Orthorhombic Ta3VC4 from first principles

Ta3VC4 was modelled from Ta3NbC4 (Pmmm; itself made from TaC by substitution) by replacing Nb by V.

We optimised the atoms and lattice with plane-wave r2SCAN in VASP, keeping the symmetry. For comparison we relaxed it with PBEsol (Quantum ESPRESSO) and the machine-learned potential PET-OMAD-S.

Computing times, on virtual CPUs of a shared server
Method | k-points | One run
r2SCAN (VASP) | 12×9×6 | not given
r2SCAN (GPAW) | 12×9×6 | 4.9 min on 8 CPUs
PBEsol (Quantum ESPRESSO) | 12×9×6 | not given
revTPSS (VASP) | 12×9×6 | not given
PET-OMAD-S | n/a | under 1 s on 1 CPU
One run is the wall time to compute the 8-atom cell from scratch, at fixed geometry with those k-points, plus any analysis of its bands, orbitals and charges, which differs between methods.

The density of states is a broadened average over interpolated bands, and can be 20% or more from the value at the Fermi level itself. The formation energy's elemental references include diamond-cubic C.

Property | r2SCAN | PBEsol | PET-OMAD-S
Formation energy (eV/atom) | −0.664 | −0.613 | −0.620
Volume per atom (Å³) | 10.70 | 10.48 | 10.48
Bulk modulus (GPa) | n/a | n/a | 301
Density of states at E_F (states/eV per atom) | 0.38 | 0.39 | n/a

It has no band gap in r2SCAN, and the states at the Fermi level are mainly V d and Ta d.

At 0 K, PET-OMAD-S finds it unstable, with imaginary vibration in a supercell of 32 atoms (down to 107i cm⁻¹).

data_Ta3VC4
_symmetry_space_group_name_H-M 'Pmmm'
_symmetry_Int_Tables_number 47
_cell_length_a 3.119
_cell_length_b 4.412
_cell_length_c 6.222
_cell_angle_alpha 90
_cell_angle_beta 90
_cell_angle_gamma 90
loop_
_atom_site_label
_atom_site_fract_x
_atom_site_fract_y
_atom_site_fract_z
C1 0 0.5 0
C2 0.5 0 0.2444
C3 0 0.5 0.5
V1 0 0 0
Ta1 0.5 0.5 0.2418
Ta2 0 0 0.5